Pt6GeSi2 (Cmcm)

Pt6GeSi2 was modelled from Pt6GeSi2 (Fmmm; itself made from Pt2Si by substitution) by rearranging the Si and Ge atoms into a pattern of space group Cmcm.

Structure relaxed by r2SCAN in the program VASP. Relaxed separately: the machine-learned potential PET-OMAD-S.

Computing times, on virtual CPUs of a shared Intel Xeon server
Method | k-points | One run
r2SCAN (VASP) | 6×5×5 | not given
r2SCAN (GPAW) | 6×5×5 | 46 min on 8 CPUs
SCAN (VASP) | 6×5×5 | not given
PET-OMAD-S | n/a | under 1 s on 1 CPU
One run is the wall time to compute the 18-atom cell from scratch, at fixed geometry with those k-points, plus any analysis of its bands, orbitals and charges, which differs between methods.

The density of states is a broadened average over interpolated bands, and can be 20% or more from the value at the Fermi level itself. The k-mesh alone can make changes of about 3% in the density of states, so its trend here is hardly resolved.

The crystal is orthorhombic (Cmcm). Its primitive cell in extended XYZ format, in Å:
18
Lattice="3.7936 4.1118 0 4.467 -4.1213 0 -2.2335 2.0607 -8.3957" pbc="T T T"
Si 1.897 2.056 -2.778
Si 2.234 -2.061 -2.847
Si 0 0 -5.586
Si 4.13 -0.005 -0.039
Ge 4.13 -0.005 -5.626
Ge 2.234 -2.061 -8.395
Pt 3.981 2.025 -1.431
Pt 4.28 -2.035 -1.431
Pt 6.166 0.009 -1.431
Pt 2.095 -0.019 -1.431
Pt 1.758 4.098 -4.194
Pt 2.035 0.014 -4.194
Pt 3.943 2.082 -4.194
Pt -0.149 2.03 -4.194
Pt 3.911 2.1 -7.01
Pt -0.118 2.011 -7.01
Pt 1.779 4.067 -7.01
Pt 2.014 0.044 -7.01

Formation energy (eV/atom): r2SCAN gives −0.658, PET-OMAD-S gives −0.630
Volume per atom (Å³): r2SCAN gives 15.86, PET-OMAD-S gives 15.65
Bulk modulus (GPa): PET-OMAD-S gives 209
Density of states within 0.4 eV of E_F (states/eV per atom): r2SCAN gives 0.26

It has no band gap in r2SCAN, and the states at the Fermi level are mainly Pt d.

At 0 K, PET-OMAD-S finds no imaginary vibration in a supercell of 72 atoms.